Crystal record: Zr4Ti4Zn4Ga3Si (I222)

This crystal was built from ZrTiZnGa (I-4m2) by replacing 25% of the Ga by Si in an ordered pattern.

How was it computed?
The geometry is from PBEsol (VASP, 450 eV cutoff) under symmetry constraints. Values from the machine-learned potential PET-MAD-S 1.6 follow a separate relaxation.

Computing times, on virtual CPUs of a shared AMD EPYC server
Method | k-points | One run
PBEsol (VASP) | 6×6×6 | 2.8 min on 8 CPUs
PET-MAD-S 1.6 | n/a | under 1 s on 1 CPU
One run is the wall time to compute the 16-atom cell from scratch, at fixed geometry with those k-points, plus any analysis of its bands, orbitals and charges, which differs between methods.

The density of states is a broadened average over interpolated bands, and can be 20% or more from the value at the Fermi level itself.

Where are the atoms?
The crystal is orthorhombic (I222). Its primitive cell in fractional coordinates:
a, b, c = 5.824, 7.566, 7.566 Å; α, β, γ = 118.76°, 112.64°, 67.36°
Ti 0.9984 0.4954 0.4942
Ti 0.2516 0.7442 0.2454
Ti 0.5004 0.0058 0.0046
Ti 0.7496 0.2546 0.7558
Zn 0.125 0.375 0.125
Zn 0.3696 0.6304 0.8696
Zn 0.625 0.875 0.625
Zn 0.8804 0.1196 0.3804
Si 0.625 0.375 0.125
Ga 0.8718 0.6282 0.8718
Ga 0.125 0.875 0.625
Ga 0.3782 0.1218 0.3782
Zr 0.9982 0.0047 0.004
Zr 0.2518 0.254 0.7547
Zr 0.5011 0.496 0.4953
Zr 0.7489 0.7453 0.246

What does the calculation predict?
Formation energy (eV/atom): PBEsol gives −0.421, PET-MAD-S 1.6 gives −0.434
Volume per atom (Å³): PBEsol gives 16.34, PET-MAD-S 1.6 gives 16.77
Bulk modulus (GPa): PET-MAD-S 1.6 gives 109
Density of states within 0.4 eV of E_F (states/eV per atom): PBEsol gives 0.75

It has no band gap in PBEsol, and the states at the Fermi level are mainly Ti d and Zr d.

What is known of its stability?
At 0 K, PET-MAD-S 1.6 finds no imaginary vibration in a supercell of 32 atoms.